Computed properties of NaTlI2 (R3m)

NaTlI2 was modelled from RbTlI2 (R3m) by replacing Rb by Na.

r2SCAN: meta-GGA DFT (our DFT code), gave the structure
HSE06: hybrid DFT (VASP), at the r2SCAN geometry
PBEsol: plane-wave DFT (our DFT code), relaxed for itself

Computing times, on virtual CPUs of a shared AMD EPYC server
Method | k-points | One run
r2SCAN (our DFT code) | 7×7×7 | 50 s on 1 CPU
PBEsol (our DFT code) | 7×7×7 | 27 s on 1 CPU
r2SCAN+SOC (our DFT code) | 7×7×7 | 87 s on 2 CPUs
TASK (VASP) | 7×7×7 | not given
HSE06 (VASP) | 4×4×4 | not given
DD-r2SCANH (our DFT code) | 4×4×4 | 40 s on 2 CPUs
HSE06+BSE (VASP) | 7×7×7 | not given
One run is the wall time to compute the 4-atom cell from scratch, at fixed geometry with those k-points, plus any analysis of its bands, orbitals and charges, which differs between methods. One run of DD-r2SCANH (our DFT code) leaves out the run for its permittivity. The time of a method with +BSE in its name includes its semilocal bands and screening, but not the run whose gap it borrows.

Spin-orbit coupling is left out of the properties listed below, though the crystal holds I and Tl. The formation energy's elemental references include the I2 molecule.

{"space_group": "R3m (No. 160, hexagonal axes)", "abc_angstrom": [4.602, 4.602, 25.77], "angles": [90, 90, 120], "sites": [["Na", "3a", 0, 0, 0.0001], ["I", "3a", 0, 0, 0.5896], ["I", "3a", 0, 0, 0.7455], ["Tl", "3a", 0, 0, 0.1677]]}

Na has 6 I at 3.32 to 3.34 Å; Tl has 6 I at 3.50 to 3.51 Å.

Band gap (eV): r2SCAN gives 2.93, HSE06 gives 3.27, PBEsol gives 2.35
Formation energy (eV/atom): r2SCAN gives −1.184, PBEsol gives −1.040
Volume per atom (Å³): r2SCAN gives 39.39, PBEsol gives 37.46
Mean static permittivity: r2SCAN gives 12.7, PBEsol gives 12.6
Bulk modulus (GPa): PBEsol gives 17
Harmonic-mean electron mass (m_e): r2SCAN gives 0.620, PBEsol gives 0.278

In r2SCAN the gap is indirect; the valence edge is mainly I p and Tl s; the conduction edge is mainly Tl p. TASK in the program VASP disagrees on the band gap, giving 4.23 eV. The hybrid DD-r2SCANH in our DFT code disagrees on the band gap, giving 4.10 eV. Excitons were added by the Bethe-Salpeter equation (HSE06+BSE, in VASP), on r2SCAN bands moved rigidly to the gap of HSE06. The equation's k-mesh and limited bands can put its refractive index 5% off, or 10% near the absorption edge. HSE06's gap is often 1 to 3 eV too narrow in a wide-gap crystal, and about 1 eV in a thin film, which puts the excitons too low by as much, and an index up to 15% too high. In HSE06+BSE, the mean refractive index at 589 nm is 2.45.

At 0 K, r2SCAN finds no imaginary vibration at the zone centre.